Computed properties of NbW2C (Cmcm)

NbW2C was built from NbV2C (Cmcm) by replacing V by W.

How was it computed?
r2SCAN: meta-GGA DFT (our DFT code), gave the structure
HSE06: hybrid DFT (our DFT code), relaxed for itself
PBEsol: plane-wave DFT (our DFT code), relaxed for itself

Computing times, on virtual CPUs of a shared AMD EPYC server
Method | k-points | One run
r2SCAN (our DFT code) | 12×12×5 | 66 s on 1 CPU
r2SCAN (VASP) | 12×12×5 | not given
PBEsol (our DFT code) | 12×12×5 | 44 s on 1 CPU
r2SCAN+SOC (our DFT code) | 12×12×5 | 71 s on 2 CPUs
HSE12s (our DFT code) | 10×10×4 | 48 s on 6 CPUs
HSE06 (our DFT code) | 10×10×4 | 45 s on 6 CPUs
One run is the wall time to compute the 8-atom cell from scratch, at fixed geometry with those k-points, plus any analysis of its bands, orbitals and charges, which differs between methods.

The formation energy's elemental references include diamond-cubic C. HSE06 tends to make a metal's bands too wide and its moments too large, so a GGA is often nearer to measurement. The density of states is a broadened average over interpolated bands, and can be 20% or more from the value at the Fermi level itself.

Where are the atoms?
data_NbW2C
_symmetry_space_group_name_H-M 'Cmcm'
_symmetry_Int_Tables_number 63
_cell_length_a 3.104
_cell_length_b 9.338
_cell_length_c 7.403
_cell_angle_alpha 90
_cell_angle_beta 90
_cell_angle_gamma 90
loop_
_atom_site_label
_atom_site_fract_x
_atom_site_fract_y
_atom_site_fract_z
C1 0 0.2404 0.25
W1 0 0.6475 0.0626
Nb1 0 0.0629 0.75

What is known of its stability?
At 0 K, r2SCAN finds a vibration that is very soft or unstable, though PBEsol finds no imaginary vibration at the zone centre. In r2SCAN it is unstable against its elements.

What does the calculation predict?
Formation energy (eV/atom): r2SCAN gives 0.043, HSE06 gives 0.051, PBEsol gives 0.011
Volume per atom (Å³): r2SCAN gives 13.41, HSE06 gives 13.26, PBEsol gives 13.21
Bulk modulus (GPa): PBEsol gives 308
Density of states at E_F (states/eV per atom): r2SCAN gives 0.53, HSE06 gives 0.45, PBEsol gives 0.57
Shear modulus (GPa): PBEsol gives 122
Debye temperature from elasticity (K): PBEsol gives 404

It has no band gap in r2SCAN, and the states at the Fermi level are mainly W d and Nb d. It has none in HSE12s or HSE06 either.